Tetragonal HfAuMn from first principles

HfAuMn was modelled from HfPdCu (I4mm) by replacing Cu by Mn, then replacing Pd by Au.

We optimised the atoms and lattice with plane-wave PBEsol in our DFT code, keeping the symmetry. We then ran TM (VASP) on the result. For comparison we relaxed it with the hybrid HSE06 (our DFT code) and the machine-learned potential PET-OMat-S.

Computing times, on virtual CPUs of a shared AMD EPYC server
Method | k-points | One run
PBEsol (our DFT code) | 12×12×4 | 2.2 min on 1 CPU
TM (VASP) | 12×12×4 | not given
r2SCAN (our DFT code) | 12×12×4 | 1.9 min on 1 CPU
HSE06 (our DFT code) | 10×10×3 | 68 s on 8 CPUs
PET-OMat-S | n/a | under 1 s on 1 CPU
PBEsol+DMFT (w2dynamics) | 18×18×18 | not given
One run is the wall time to compute the 6-atom cell from scratch, at fixed geometry with those k-points, plus any analysis of its bands, orbitals and charges, which differs between methods. DMFT's k-points and times are for primitive cells, which can have fewer atoms, and one run covers its bands and all the iterations of its loop.

The formation energy's elemental references include antiferromagnetic fcc Mn. HSE06 tends to make a metal's bands too wide and its moments too large, so a GGA is often nearer to measurement. TM is Tao and Mo's meta-GGA, which comes from an expansion of the density matrix. The density of states is a broadened average over interpolated bands, and can be 20% or more from the value at the Fermi level itself. Bulk HfAuMn was computed with one antiparallel order, which can lower its symmetry. At its relaxed geometry under PBEsol, the parallel order ends about 35 meV per magnetic atom lower, so the moment, gap and stability given are not the ground state's.

The crystal is tetragonal (I4mm). Its 6-atom cell in POSCAR format:
HfAuMn
1.0
1.173 -2.0494 -2.3614
-1.173 2.0494 -2.3614
7.8664 4.5024 0
Mn Au Hf
2 2 2
Direct
0 0 0.6668
0.5 0.5 0.1668
0.5 0.5 0.8295
0 0 0.3295
0 0 0.0049
0.5 0.5 0.5049

Property | PBEsol | HSE06 | PET-OMat-S | TM
Formation energy (eV/atom) | −0.208 | −0.308 | −0.263 | n/a
Volume per atom (Å³) | 16.85 | 18.32 | 17.41 | n/a
Bulk modulus (GPa) | 147 | n/a | 70 | n/a
Density of states within 0.4 eV of E_F (states/eV per atom) | 0.79 | 0.37 | n/a | 0.68
Shear modulus (GPa) | 57 | n/a | 40 | n/a

It has no band gap in PBEsol, and the states at the Fermi level are mainly Mn d and Hf d. It has none in HSE06 either. The hybrid HISS in our DFT code has no result, as it relaxes the crystal to another structure. Dynamical mean-field theory (PBEsol+DMFT in w2dynamics; U = 6 eV and J = 0.76 eV on Mn d) describes the paramagnet at 600 K. Such results depend on U and J. The paramagnet is a bad metal, in which d electrons of Mn scatter too strongly to form quasiparticles, so it has no mass enhancement. It has unscreened d moments of up to 3.0 μB.

At 0 K, PBEsol finds no imaginary vibration at the zone centre.